Relaxed structures: NiPS3

One point defect at a time was put into NiPS3: Ni-on-S antisite (site 2 of 2); S-on-Ni antisite. The perfect cell has 30 atoms. Its lattice was held, and the atoms relaxed.

A neutral Ni-on-S antisite (site 2 of 2) in NiPS3 (C2/m), 30-atom cell, spin-polarized, relaxed in r2SCAN+rVV10 (VASP):
30
Lattice="0.9722 -5.0223 6.3326 0.9722 5.0223 6.3326 -7.7259 0 6.3401" pbc="T T T"
P -0.02 0.022 1.107
S -0.041 -3.313 4.819
S -2.906 -1.692 4.827
S -5.755 -0.07 4.826
Ni 0.432 0.219 4.77
S -2.892 1.694 4.8
S -0.046 3.28 4.868
P -1.704 0.008 5.12
Ni -4.787 1.63 6.314
Ni -4.811 -1.58 6.4
Ni 0.986 1.772 6.546
P -1.84 0.009 7.281
S -0.905 -1.712 7.816
S -3.822 0.023 7.808
S -0.95 1.742 7.867
S -6.71 -1.641 7.967
S -5.259 1.409 11.028
S -1.982 0.014 11.082
S -4.914 -1.835 11.177
P -3.951 -0.093 11.548
Ni -0.98 1.689 12.635
Ni -6.722 -1.694 12.722
Ni -0.994 -1.682 12.651
P -3.892 0.003 13.717
S -2.899 1.734 14.121
S -5.759 -3.315 14.227
S -2.885 -1.696 14.18
S -5.856 -0.004 14.226
S -0.059 0.01 14.197
P -5.796 -0.011 17.948

A neutral Ni-on-S antisite (site 2 of 2) in NiPS3 (C2/m), 30-atom cell, spin-polarized, relaxed in rev-vdW-DF2 (VASP):
30
Lattice="0.9797 -5.0114 6.2445 0.9797 5.0114 6.2445 -7.6969 0 6.2384" pbc="T T T"
P -0.028 0.015 1.144
Ni 0.465 0.188 4.631
S -0.044 -3.265 4.77
S -5.685 -0.071 4.767
S -0.045 3.243 4.805
P -1.682 0.002 4.981
Ni -4.769 1.627 6.217
Ni -4.779 -1.564 6.318
P -1.814 0.015 7.17
S -3.841 -3.245 7.683
S -0.879 -1.73 7.712
S -3.812 0.047 7.709
S -0.91 1.766 7.75
S -3.838 3.282 7.726
S -6.66 -1.667 7.857
S -5.261 1.425 10.849
S -1.908 0.009 10.928
S -1.914 -3.296 10.966
S -4.918 -1.848 11.023
S -1.949 3.296 11.006
P -3.911 -0.084 11.349
Ni -6.683 -1.713 12.541
Ni -0.974 -1.678 12.474
Ni -0.961 1.683 12.462
Ni -6.683 1.775 12.669
P -3.865 0.012 13.543
S -5.712 -3.291 14.047
S -5.874 -0.004 13.993
S -0.09 0.007 13.997
P -5.744 -0.006 17.676

A neutral S-on-Ni antisite in NiPS3 (C2/m), 30-atom cell, spin-polarized, relaxed in r2SCAN+rVV10 (VASP):
30
Lattice="0.9722 -5.0223 6.3326 0.9722 5.0223 6.3326 -7.7259 0 6.3401" pbc="T T T"
P 0.028 0.014 1.088
S -0.055 -3.294 4.813
S -0.063 0.06 4.788
S -0.056 3.34 4.819
S -2.984 -1.684 4.864
P -1.989 -0.011 5.376
Ni 0.93 1.698 6.313
Ni -4.825 -1.658 6.421
P -1.924 -0.079 7.548
S -0.826 -1.774 7.808
S -3.805 3.221 7.802
S -0.937 1.679 7.907
S -3.744 -0.377 8.256
S -5.168 -1.38 10.804
S -1.925 0.028 11.146
S -4.825 4.979 11.053
S -2.006 -3.209 11.226
S -4.847 1.856 11.216
P -3.96 0.042 11.479
Ni -6.75 -1.664 12.625
S -3.587 -3.174 12.68
Ni -0.884 -1.615 12.687
Ni -0.974 1.651 12.696
P -3.914 -0.022 13.653
S -5.857 -0.034 14.172
S -0.03 -0.011 14.203
S -2.878 1.609 14.233
S -5.788 3.284 14.181
S -5.816 -3.313 14.308
P -5.782 0.033 17.925

A neutral S-on-Ni antisite in NiPS3 (C2/m), 30-atom cell, spin-polarized, relaxed in rev-vdW-DF2 (VASP):
30
Lattice="0.9797 -5.0114 6.2445 0.9797 5.0114 6.2445 -7.6969 0 6.2384" pbc="T T T"
P 0.032 0.012 1.099
S -0.053 -3.257 4.74
S -0.016 0.049 4.706
S -0.045 3.308 4.736
P -1.98 -0.002 5.257
Ni 0.969 -1.643 6.2
Ni 0.935 1.689 6.215
Ni -4.796 -1.673 6.326
P -1.904 -0.066 7.456
S -0.816 -1.794 7.706
S -3.763 3.206 7.72
S -0.902 1.709 7.795
S -3.752 -0.382 8.152
S -5.163 -1.402 10.638
S -4.744 4.965 10.893
S -1.972 -3.18 11.023
S -1.857 0.032 10.981
S -4.837 1.861 11.04
S -1.996 3.288 11.042
P -3.917 0.037 11.288
S -3.626 -3.206 12.498
Ni -0.867 -1.614 12.506
Ni -0.956 1.65 12.524
P -3.881 -0.031 13.488
S -5.866 -0.017 13.958
S -0.035 0.003 14.017
S -2.844 1.639 14.039
S -5.734 3.251 13.976
S -5.761 -3.263 14.092
P -5.736 0.038 17.638
